Relaxed structures: WCr3N4

Biaxial strain was applied to WCr3N4 in the (11-20) plane. Positive strain is tensile. The atoms and the rest of the lattice relaxed, so that the only stress is the imposed one.

WCr3N4 (P-6m2), -0.8% biaxial strain in the (11-20) plane, relaxed in PBE (VASP) (doubtful):
{"group": "Amm2", "cell": {"a": 10.47, "b": 2.784, "c": 4.761}, "sites": [["Cr", "2a", 0, 0, 0.0009], ["Cr", "4c", 0.2397, 0, 0.9999], ["N", "4c", 0.1213, 0, 0.3342], ["N", "4c", 0.368, 0, 0.6657], ["W", "2b", 0.5, 0, 0.9997]]}

WCr3N4 (P-6m2), -1.6% biaxial strain in the (11-20) plane, relaxed in PBE (VASP) (doubtful):
{"group": "Amm2", "cell": {"a": 10.385, "b": 2.799, "c": 4.723}, "sites": [["Cr", "2a", 0, 0, 0.0016], ["Cr", "4c", 0.2398, 0, 0.9998], ["N", "4c", 0.1213, 0, 0.3353], ["N", "4c", 0.3674, 0, 0.6645], ["W", "2b", 0.5, 0, 0.9994]]}

WCr3N4 (P-6m2), -2.4% biaxial strain in the (11-20) plane, relaxed in PBE (VASP) (doubtful):
{"group": "Amm2", "cell": {"a": 10.301, "b": 2.816, "c": 4.684}, "sites": [["Cr", "2a", 0, 0, 0.0023], ["Cr", "4c", 0.2398, 0, 0.9997], ["N", "4c", 0.1213, 0, 0.3365], ["N", "4c", 0.3669, 0, 0.6631], ["W", "2b", 0.5, 0, 0.9991]]}

WCr3N4 (P-6m2), -2.4% biaxial strain in the (11-20) plane, other dimensions held, relaxed in PBE (VASP) (doubtful):
{"group": "Amm2", "cell": {"a": 10.301, "b": 2.771, "c": 4.684}, "sites": [["Cr", "2a", 0, 0, 0.0014], ["Cr", "4c", 0.2399, 0, 0.9998], ["N", "4c", 0.1209, 0, 0.3354], ["N", "4c", 0.3665, 0, 0.6644], ["W", "2b", 0.5, 0, 0.9994]]}
